ZrGeHf4O12 (I222)

This crystal was derived from GeSi2O6 (C222; itself made from SiO2 by substitution) by replacing Si by Ti, then replacing Ti by Hf, then replacing 50% of the Ge by Zr in an ordered pattern.

The geometry is from r2SCAN (VASP, 520 eV cutoff) under symmetry constraints. Single-point runs followed with the hybrid HSE06@PBE (GPAW). Values from PBE (GPAW) follow a separate relaxation.

Computing times, on virtual CPUs of a shared server
Method | k-points | One run
r2SCAN (VASP) | 4×4×4 | not given
r2SCAN (GPAW) | 4×4×4 | 76 min on 8 CPUs
PBE (GPAW) | 4×4×4 | 15 min on 8 CPUs
revTPSS (VASP) | 4×4×4 | not given
HSE06@PBE (GPAW) | 2×2×2 | 7.6 min on 6 CPUs
One run is the wall time to compute the 18-atom cell from scratch, at fixed geometry with those k-points, plus any analysis of its bands, orbitals and charges, which differs between methods.

The crystal is orthorhombic (I222). Its primitive cell in POSCAR format:
ZrGeHf4O12
1.0
-6.0053 0 0
3.0027 -5.1889 6.5592
-3.0027 5.1889 6.5592
O Hf Zr Ge
12 4 1 1
Direct
0.762 0.5202 0.325
0.7981 0.0251 0.8041
0.5771 0.9749 0.1959
0.5668 0.4798 0.675
0.2855 0.9806 0.5576
0.1376 0.4424 0.0194
0.238 0.325 0.5202
0.2019 0.8041 0.0251
0.4229 0.1959 0.9749
0.4332 0.675 0.4798
0.7145 0.5576 0.9806
0.8624 0.0194 0.4424
0.9509 0.5808 0.089
0.0491 0.089 0.5808
0.5409 0.911 0.4192
0.4591 0.4192 0.911
0.5 0 0
0.5 0.5 0.5

Band gap (eV): r2SCAN gives 5.00, HSE06@PBE gives 6.12, PBE gives 4.40
Formation energy (eV/atom): r2SCAN gives −3.211, PBE gives −2.915
Volume per atom (Å³): r2SCAN gives 22.71, PBE gives 23.69
Harmonic-mean electron mass (m_e): r2SCAN gives 0.608, PBE gives 0.651

In r2SCAN the gap is indirect; the valence edge is mainly O p; the conduction edge is mainly O s and Hf s.

At 0 K, the machine-learned potential MACE-MPA-0 finds it unstable, with imaginary vibration at the zone centre (down to 40i cm⁻¹).